Relaxed structures: MgMo2O5

In MgMo2O5, one O atom in 30 (next to 1 Mg and 3 Mo) was replaced by N, S or Cl. All runs used one cell of 48 atoms, in which the atoms and the lattice relaxed.

MgMo2O5 (Cmcm), relaxed in r2SCAN:
{"group": "Cmcm", "cell": {"a": 4.0, "b": 9.288, "c": 10.039}, "sites": [["Mg", "4c", 0, 0.1961, 0.25], ["Mo", "8f", 0, 0.1584, 0.5567], ["O", "4c", 0, 0.2261, 0.75], ["O", "8f", 0, 0.0485, 0.108], ["O", "8f", 0, 0.3361, 0.0754]]}

MgMo2O5 (Cmcm), relaxed in PBEsol:
{"group": "Cmcm", "cell": {"a": 3.986, "b": 9.259, "c": 10.017}, "sites": [["Mg", "4c", 0, 0.1963, 0.25], ["Mo", "8f", 0, 0.1588, 0.5565], ["O", "4c", 0, 0.2244, 0.75], ["O", "8f", 0, 0.0478, 0.108], ["O", "8f", 0, 0.3369, 0.0747]]}

MgMo2O5 (Cmcm), relaxed in r2SCAN+D3(BJ)-ATM:
{"group": "Cmcm", "cell": {"a": 3.994, "b": 9.257, "c": 10.016}, "sites": [["Mg", "4c", 0, 0.1965, 0.25], ["Mo", "8f", 0, 0.1587, 0.5566], ["O", "4c", 0, 0.2265, 0.75], ["O", "8f", 0, 0.0485, 0.1083], ["O", "8f", 0, 0.3367, 0.0758]]}

MgMo2O5 (Cmcm), relaxed in HSE06:
{"group": "Cmcm", "cell": {"a": 3.965, "b": 9.273, "c": 9.99}, "sites": [["Mg", "4c", 0, 0.195, 0.25], ["Mo", "8f", 0, 0.1586, 0.5559], ["O", "4c", 0, 0.2254, 0.75], ["O", "8f", 0, 0.0488, 0.1069], ["O", "8f", 0, 0.3372, 0.0751]]}

S substituting for O (next to 1 Mg and 3 Mo) in MgMo2O5 (Cmcm), 1 in 30, relaxed in r2SCAN (doubtful: the cells may differ in a second way, such as a distortion that only some of them made, so their differences needn't come from the stated change):
48
Lattice="5.8447 4.7807 0.1646 -5.8447 4.7807 0.1646 0 0.3332 10.1076" pbc="T T T"
Mo -1.826 3.586 0.634
Mo -0.123 8.366 0.798
O 0.061 3.326 1.101
O 3.835 3.326 1.101
Mo 1.948 3.727 1.053
O 0.261 0.485 1.301
O 1.948 5.616 1.422
O -2.209 5.266 1.465
Mg -0.075 1.887 2.583
O 1.948 2.388 2.648
O -1.98 2.744 2.71
Mg -1.873 6.668 2.747
Mg 1.948 6.969 2.852
O 0.032 7.525 2.875
O -0.206 0.505 3.989
O 1.948 5.483 4.092
Mo 1.948 3.643 4.153
O -1.742 5.285 4.154
O 0.106 3.336 4.386
O 3.791 3.336 4.386
Mo -1.822 3.323 4.689
O 1.948 7.85 4.873
Mo -0.126 8.104 4.854
O -3.896 6.543 5.53
Mo -0.029 1.564 5.573
Mo -1.919 6.345 5.738
Mo 1.948 6.199 6.074
O 0.007 6.384 6.125
O 3.89 6.384 6.125
O -1.94 4.376 6.29
O 1.948 4.388 6.275
O -0.008 9.157 6.454
O 0.176 2.242 7.564
Mg -1.706 3.013 7.709
O -2.124 7.022 7.729
O 1.948 7 7.794
Mg 1.948 3.309 7.947
Mg -0.242 7.793 7.874
O -1.241 4.508 8.905
O 5.138 4.508 8.905
S -3.896 4.496 9.249
O 1.948 4.873 9.393
Mo 0.074 1.297 9.5
O -1.759 2.04 9.638
O 1.948 2.267 9.712
Mo -2.023 6.077 9.665
O -0.189 6.821 9.803
Mo 1.948 6.894 9.823

S substituting for O (next to 1 Mg and 3 Mo) in MgMo2O5 (Cmcm), 1 in 30, relaxed in PBEsol (doubtful: the cells may differ in a second way, such as a distortion that only some of them made, so their differences needn't come from the stated change):
48
Lattice="5.8349 4.7506 0.1661 -5.8349 4.7506 0.1661 0 0.3357 10.0668" pbc="T T T"
Mo -1.83 3.543 0.633
Mo -0.115 8.293 0.799
Mo 1.945 3.684 1.049
O 0.063 3.313 1.082
O 3.827 3.313 1.082
O 0.259 0.476 1.301
O 1.945 5.554 1.418
O -2.204 5.226 1.467
Mg -0.056 1.885 2.584
O 1.945 2.389 2.666
O -1.962 2.736 2.682
Mg -1.889 6.636 2.75
Mg 1.945 6.947 2.801
O 0.017 7.487 2.849
O -0.192 0.493 3.981
O -1.753 5.243 4.148
O 1.945 5.473 4.083
Mo 1.945 3.618 4.224
O 0.088 3.329 4.406
O 3.802 3.329 4.406
Mo -1.842 3.303 4.65
O 1.945 7.884 4.777
Mo -0.103 8.053 4.816
O -3.89 6.487 5.546
Mo -0.017 1.54 5.581
Mo -1.928 6.29 5.747
Mo 1.945 6.253 5.982
O -0.003 6.333 6.098
O 3.893 6.333 6.098
O 1.945 4.389 6.216
O -1.979 4.355 6.265
O 0.034 9.106 6.431
O 0.172 2.213 7.542
Mg -1.735 2.976 7.674
O -2.117 6.963 7.708
O 1.945 6.969 7.751
Mg -0.21 7.726 7.84
Mg 1.945 3.317 7.896
O -1.26 4.471 8.868
O -0.684 9.222 9.034
S -3.89 4.47 9.249
O 1.945 4.842 9.347
Mo 0.07 1.298 9.469
O -1.776 2.006 9.611
Mo -2.015 6.048 9.635
O 1.945 2.264 9.678
O -0.169 6.757 9.777
Mo 1.945 6.839 9.779

S substituting for O (next to 1 Mg and 3 Mo) in MgMo2O5 (Cmcm), 1 in 30, relaxed in r2SCAN+D3(BJ)-ATM (doubtful: the cells may differ in a second way, such as a distortion that only some of them made, so their differences needn't come from the stated change):
48
Lattice="5.8352 4.7664 0.1639 -5.8352 4.7664 0.1639 0 0.3318 10.0774" pbc="T T T"
Mo -1.828 3.572 0.632
Mo -0.117 8.338 0.796
O 0.06 3.313 1.094
O 3.83 3.313 1.094
Mo 1.945 3.713 1.051
O 0.266 0.481 1.303
O 1.945 5.599 1.421
O -2.211 5.248 1.466
Mg -0.077 1.884 2.577
O 1.945 2.372 2.636
O -1.976 2.734 2.698
Mg -1.868 6.65 2.741
Mg 1.945 6.958 2.837
O 0.031 7.5 2.862
O -0.209 0.501 3.977
Mo 1.945 3.631 4.133
O -1.736 5.267 4.141
O 1.945 5.472 4.075
O 0.104 3.327 4.37
O 3.786 3.327 4.37
Mo -1.822 3.312 4.676
Mo -0.123 8.078 4.84
O 1.945 7.836 4.85
O -3.89 6.52 5.512
Mo -0.027 1.561 5.561
Mo -1.918 6.327 5.725
Mo 1.945 6.183 6.049
O 0.004 6.358 6.116
O 3.886 6.358 6.116
O -1.947 4.364 6.276
O 1.945 4.372 6.252
O 0.002 9.13 6.44
O 0.177 2.237 7.544
Mg -1.71 2.999 7.687
O -2.122 7.003 7.708
O 1.945 6.986 7.768
Mg 1.945 3.306 7.926
Mg -0.235 7.765 7.851
O -1.237 4.493 8.877
O 5.127 4.493 8.877
S -3.89 4.489 9.213
O 1.945 4.859 9.36
Mo 0.075 1.296 9.475
O -1.761 2.029 9.613
Mo -2.02 6.062 9.639
O 1.945 2.265 9.684
O -0.184 6.795 9.777
Mo 1.945 6.876 9.794

Cl substituting for O (next to 1 Mg and 3 Mo) in MgMo2O5 (Cmcm), 1 in 30, relaxed in r2SCAN (doubtful: the cells may differ in a second way, such as a distortion that only some of them made, so their differences needn't come from the stated change):
48
Lattice="5.8644 4.8756 -0.0166 -5.8644 4.8756 -0.0166 0 -0.036 9.9843" pbc="T T T"
Mo -0.341 8.252 0.436
Mo -1.613 3.377 0.452
O 0.289 3.057 0.803
O 3.621 3.057 0.803
Cl -3.91 3.918 0.835
O -0.476 0.436 1.041
O -1.478 5.312 1.024
O 1.955 5.617 1.207
Mo 1.955 3.839 1.269
Mg -0.031 1.689 2.483
O 1.955 2.195 2.535
O -1.852 2.712 2.473
Mg -1.924 6.565 2.467
O -0.103 7.587 2.456
Mg 1.955 7.022 2.585
O -0.169 0.381 3.908
Mo 1.955 3.702 3.869
O -1.786 5.256 3.891
O 1.955 5.507 3.892
O 0.162 3.102 4.242
O 3.747 3.102 4.242
O -3.91 3.265 4.333
Mo -1.883 3.315 4.444
Mo -0.072 8.191 4.428
Mo -0.069 1.463 5.499
Mo -1.886 6.339 5.482
O -3.91 6.412 5.592
O 0.157 6.58 5.739
O 3.753 6.58 5.739
O -1.772 4.4 6.029
O -0.183 9.276 6.012
Mo 1.955 5.959 6.128
O 1.955 4.167 6.161
O -1.912 6.96 7.443
O 1.955 7.516 7.436
Mg -0.046 7.953 7.441
O -0.043 2.085 7.46
Mg 1.955 2.62 7.473
Mg -1.909 3.077 7.458
Mo 1.955 5.963 8.743
O 1.955 4.186 8.782
O -1.648 4.431 8.835
O -0.307 9.307 8.819
O -2.14 1.767 9.189
O 0.186 6.643 9.173
O -3.91 6.326 9.252
Mo -0.071 1.475 9.428
Mo -1.884 6.35 9.411

Cl substituting for O (next to 1 Mg and 3 Mo) in MgMo2O5 (Cmcm), 1 in 30, relaxed in PBEsol (doubtful: the cells may differ in a second way, such as a distortion that only some of them made, so their differences needn't come from the stated change):
48
Lattice="5.9595 4.8352 0.0131 -5.9595 4.8352 0.0131 0 0.0246 9.8113" pbc="T T T"
Mo -1.668 3.349 0.495
Mo -0.318 8.184 0.508
O 0.26 3.075 0.738
O 3.713 3.075 0.738
Cl -3.973 3.89 0.875
O -0.443 0.429 1.039
Mo 1.987 3.732 1.098
O -1.544 5.264 1.052
O 1.987 5.565 1.138
Mg -0.016 1.727 2.438
O 1.987 2.248 2.486
O -1.884 2.692 2.456
Mg -1.97 6.563 2.451
O -0.103 7.527 2.469
Mg 1.987 6.91 2.601
O -0.121 0.384 3.817
O -1.865 5.22 3.83
O 1.987 5.416 3.891
Mo 1.987 3.566 4.009
O 0.116 3.213 4.203
O 3.857 3.213 4.203
Mo -1.883 3.282 4.418
Mo -0.104 8.117 4.431
O 1.987 7.909 4.456
Mo -0.096 1.507 5.379
O 1.987 1.723 5.353
Mo -1.891 6.342 5.392
O 0.115 6.451 5.652
O 3.858 6.451 5.652
Mo 1.987 6.061 5.885
O 1.987 4.218 6.03
O -1.832 4.408 5.973
O -0.154 9.243 5.986
O -0.029 2.127 7.322
O -1.958 6.963 7.335
Mg 1.987 2.715 7.358
Mg -1.942 3.059 7.364
O 1.987 7.452 7.357
Mg -0.044 7.894 7.377
O -1.745 4.461 8.707
O -0.241 9.296 8.721
O 1.987 4.218 8.758
Mo 1.987 6.045 8.767
O -2.157 1.784 9.083
O 0.171 6.619 9.097
O -3.973 6.377 9.165
Mo -0.068 1.525 9.261
Mo -1.918 6.36 9.274

Cl substituting for O (next to 1 Mg and 3 Mo) in MgMo2O5 (Cmcm), 1 in 30, relaxed in r2SCAN+D3(BJ)-ATM (doubtful: the cells may differ in a second way, such as a distortion that only some of them made, so their differences needn't come from the stated change):
48
Lattice="5.8566 4.8624 -0.0164 -5.8566 4.8624 -0.0164 0 -0.0356 9.9602" pbc="T T T"
Mo -0.339 8.23 0.437
Mo -1.613 3.368 0.454
O 0.288 3.05 0.802
O 3.617 3.05 0.802
Cl -3.904 3.918 0.835
O -0.482 0.434 1.041
O -1.47 5.296 1.025
O 1.952 5.609 1.201
Mo 1.952 3.832 1.264
Mg -0.03 1.686 2.477
O 1.952 2.186 2.526
O -1.852 2.702 2.468
Mg -1.922 6.548 2.46
O -0.1 7.564 2.451
Mg 1.952 7.01 2.579
O -0.168 0.377 3.894
Mo 1.952 3.694 3.856
O -1.784 5.24 3.878
O 1.952 5.497 3.879
O 0.163 3.097 4.228
O 3.741 3.097 4.228
O -3.904 3.254 4.332
Mo -1.879 3.302 4.435
Mo -0.074 8.165 4.419
Mo -0.07 1.46 5.484
Mo -1.883 6.323 5.468
O -3.904 6.391 5.58
O 0.155 6.556 5.727
O 3.749 6.556 5.727
O -1.765 4.389 6.018
O -0.187 9.251 6.002
O 1.952 4.153 6.146
Mo 1.952 5.943 6.113
O -0.043 2.083 7.441
Mg -1.907 3.067 7.441
O -1.91 6.945 7.425
O 1.952 7.501 7.419
Mg -0.046 7.929 7.425
Mg 1.952 2.609 7.455
Mo 1.952 5.947 8.724
O 1.952 4.172 8.764
O -1.644 4.421 8.812
O -0.308 9.283 8.795
O -2.137 1.76 9.167
O -3.904 6.306 9.229
O 0.185 6.623 9.151
Mo -0.071 1.472 9.404
Mo -1.881 6.334 9.388
